Relaxed structures: Ge3Si3N8

A uniaxial stress strained Ge3Si3N8 along [0001]. Positive strain is tensile. Indices refer to the conventional cell of the ordered crystal (R3). On the cubic axes of the simpler crystal in which Si and Ge aren't told apart, [0001] is of the type <111>. The atoms and the rest of the lattice relaxed, so that the only stress is the imposed one.

Ge3Si3N8 (R3), -0.75% uniaxial strain along [0001], relaxed in PBE (VASP):
{"group": "R3", "cell": {"a": 9.454, "c": 5.753}, "sites": [["Ge", "9b", 0.0441, 0.2105, 0.5833], ["N", "3a", 0, 0, 0.0598], ["N", "3a", 0, 0, 0.5608], ["N", "9b", 0.0168, 0.5434, 0.4906], ["N", "9b", 0.0232, 0.485, 0.9687], ["Si", "9b", 0.0396, 0.833, 0.0839]]}

Ge3Si3N8 (R3), +0.75% uniaxial strain along [0001], relaxed in PBE (VASP):
{"group": "R3", "cell": {"a": 9.426, "c": 5.84}, "sites": [["Ge", "9b", 0.0458, 0.2117, 0.5829], ["N", "3a", 0, 0, 0.06], ["N", "3a", 0, 0, 0.5607], ["N", "9b", 0.0172, 0.5444, 0.491], ["N", "9b", 0.0233, 0.4842, 0.9684], ["Si", "9b", 0.0407, 0.8334, 0.0842]]}

Ge3Si3N8 (R3), +1.5% uniaxial strain along [0001], relaxed in PBE (VASP):
{"group": "R3", "cell": {"a": 9.413, "c": 5.883}, "sites": [["Ge", "9b", 0.0466, 0.2122, 0.5827], ["N", "3a", 0, 0, 0.0601], ["N", "3a", 0, 0, 0.5606], ["N", "9b", 0.0174, 0.545, 0.4912], ["N", "9b", 0.0234, 0.4838, 0.9682], ["Si", "9b", 0.0412, 0.8336, 0.0843]]}

Ge3Si3N8 (R3), +1.5% uniaxial strain along [0001], other dimensions held, relaxed in PBE (VASP):
{"group": "R3", "cell": {"a": 9.436, "c": 5.883}, "sites": [["Ge", "9b", 0.0463, 0.212, 0.5827], ["N", "3a", 0, 0, 0.0606], ["N", "3a", 0, 0, 0.5613], ["N", "9b", 0.0175, 0.5452, 0.4909], ["N", "9b", 0.0236, 0.4837, 0.9681], ["Si", "9b", 0.0411, 0.8335, 0.0843]]}
